Computed properties of Cd3H4O5 (P-3m1)

This crystal was modelled from Mg3H4O5 (P-3m1) by replacing Mg by Cd.

Method
The geometry is from rev-vdW-DF2 (VASP, 520 eV cutoff) under symmetry constraints. Single-point runs followed with G0W0@PBE (VASP). Values from the machine-learned potential MACE-MPA-0+D3(BJ) follow a separate relaxation.

Computing times, on virtual CPUs of a shared Intel Xeon server
Method | k-points | One run
rev-vdW-DF2 (VASP) | 9×9×2 | not given
r2SCAN+D4 (VASP) | 9×9×2 | not given
HSE06@PBE (GPAW) | 5×5×1 | 1.7 min on 2 CPUs
G0W0@PBE (VASP) | 4×4×1 | not given
MACE-MPA-0+D3(BJ) | n/a | under 1 s on 1 CPU
One run is the wall time to compute the 12-atom cell from scratch, at fixed geometry with those k-points, plus any analysis of its bands, orbitals and charges, which differs between methods.

The G0W0@PBE gap is rough, as its k-mesh is coarse.

Structure
data_Cd3H4O5
_symmetry_space_group_name_H-M 'P-3m1'
_symmetry_Int_Tables_number 164
_cell_length_a 3.483
_cell_length_b 3.483
_cell_length_c 12.348
_cell_angle_alpha 90
_cell_angle_beta 90
_cell_angle_gamma 120
loop_
_atom_site_label
_atom_site_fract_x
_atom_site_fract_y
_atom_site_fract_z
H1 0.3333 0.6667 0.2208
H2 0.6667 0.3333 0.1712
O1 0.6667 0.3333 0.0921
O2 0.3333 0.6667 0.3001
O3 0 0 0.5
Cd1 0.6667 0.3333 0.393
Cd2 0 0 0

Stability
At 0 K, rev-vdW-DF2 finds no imaginary vibration at the zone centre.

Properties
Property | rev-vdW-DF2 | G0W0@PBE | MACE-MPA-0+D3(BJ)
Band gap (eV) | 0.85 | 1.90 | n/a
Formation energy (eV/atom) | −1.099 | n/a | −1.206
Volume per atom (Å³) | 10.81 | n/a | 10.94
Bulk modulus (GPa) | 52 | n/a | 37

In rev-vdW-DF2 the gap is direct; the valence edge is mainly O p; the conduction edge is mainly Cd s and O s. Local-orbital PBEsol+D3 in the program SIESTA disagrees on the bulk modulus, giving 80 GPa. LDA in the program Quantum ESPRESSO disagrees on the volume per atom, giving 9.96 Å³.